Relaxed structures: LiF

Films of LiF with (001) faces were cut to different thicknesses. Each has the bulk's composition, and bare surfaces. The in-plane lattice was held at the bulk's, and all atoms relaxed.

The (001) surface of LiF (Fm-3m), 5.9 Å film, relaxed in LDA (Quantum ESPRESSO):
6
Lattice="2.7595 0 0 0 2.7595 0 0 0 16.9117" pbc="T T F"
F 0 0 6.486
Li 1.38 1.38 6.541
Li 0 0 8.456
F 1.38 1.38 8.456
F 0 0 10.425
Li 1.38 1.38 10.37

The (001) surface of LiF (Fm-3m), 9.8 Å film, relaxed in LDA (Quantum ESPRESSO):
10
Lattice="2.7595 0 0 0 2.7595 0 0 0 20.8234" pbc="T T F"
F 0 0 6.488
Li 1.38 1.38 6.546
Li 0 0 8.451
F 1.38 1.38 8.462
F 0 0 10.412
Li 1.38 1.38 10.412
Li 0 0 12.372
F 1.38 1.38 12.361
F 0 0 14.335
Li 1.38 1.38 14.278

The (001) surface of LiF (Fm-3m), 13.7 Å film, relaxed in LDA (Quantum ESPRESSO):
14
Lattice="2.7595 0 0 0 2.7595 0 0 0 24.7351" pbc="T T F"
F 0 0 6.488
Li 1.38 1.38 6.546
Li 0 0 8.452
F 1.38 1.38 8.463
F 0 0 10.412
Li 1.38 1.38 10.413
Li 0 0 12.368
F 1.38 1.38 12.368
F 0 0 14.324
Li 1.38 1.38 14.322
Li 0 0 16.283
F 1.38 1.38 16.272
F 0 0 18.247
Li 1.38 1.38 18.19

The (001) surface of LiF (Fm-3m), 17.6 Å film, relaxed in LDA (Quantum ESPRESSO):
18
Lattice="2.7595 0 0 0 2.7595 0 0 0 28.6468" pbc="T T F"
F 0 0 6.495
Li 1.38 1.38 6.552
Li 0 0 8.458
F 1.38 1.38 8.469
F 0 0 10.417
Li 1.38 1.38 10.419
Li 0 0 12.371
F 1.38 1.38 12.371
F 0 0 14.323
Li 1.38 1.38 14.323
Li 0 0 16.276
F 1.38 1.38 16.276
F 0 0 18.23
Li 1.38 1.38 18.228
Li 0 0 20.189
F 1.38 1.38 20.178
Li 1.38 1.38 22.095
F 0 0 22.152
